Relaxed structures: Zr4Al2CN

Biaxial strain was applied to Zr4Al2CN in the (0001) plane. Positive strain is tensile. The atoms and the rest of the lattice relaxed, so that the only stress is the imposed one.

Zr4Al2CN (P-3m1), -1.2% biaxial strain in the (0001) plane, relaxed in PBEsol (VASP):
{"group": "P-3m1", "cell": {"a": 3.225, "c": 14.489}, "sites": [["Al", "2d", "1/3", "2/3", 0.2521], ["C", "1a", 0, 0, 0], ["N", "1b", 0, 0, 0.5], ["Zr", "2d", "1/3", "2/3", 0.5866], ["Zr", "2d", "1/3", "2/3", 0.9117]]}

Zr4Al2CN (P-3m1), +1.2% biaxial strain in the (0001) plane, relaxed in PBEsol (VASP):
{"group": "P-3m1", "cell": {"a": 3.304, "c": 14.225}, "sites": [["Al", "2d", "1/3", "2/3", 0.2523], ["C", "1a", 0, 0, 0], ["N", "1b", 0, 0, 0.5], ["Zr", "2d", "1/3", "2/3", 0.5858], ["Zr", "2d", "1/3", "2/3", 0.912]]}

Zr4Al2CN (P-3m1), +2.4% biaxial strain in the (0001) plane, relaxed in PBEsol (VASP):
{"group": "P-3m1", "cell": {"a": 3.343, "c": 14.114}, "sites": [["Al", "2d", "1/3", "2/3", 0.2524], ["C", "1a", 0, 0, 0], ["N", "1b", 0, 0, 0.5], ["Zr", "2d", "1/3", "2/3", 0.5854], ["Zr", "2d", "1/3", "2/3", 0.9121]]}

Zr4Al2CN (P-3m1), +2.4% biaxial strain in the (0001) plane, other dimensions held, relaxed in PBEsol (VASP):
{"group": "P-3m1", "cell": {"a": 3.343, "c": 14.349}, "sites": [["Al", "2d", "1/3", "2/3", 0.2526], ["C", "1a", 0, 0, 0], ["N", "1b", 0, 0, 0.5], ["Zr", "2d", "1/3", "2/3", 0.5847], ["Zr", "2d", "1/3", "2/3", 0.9129]]}
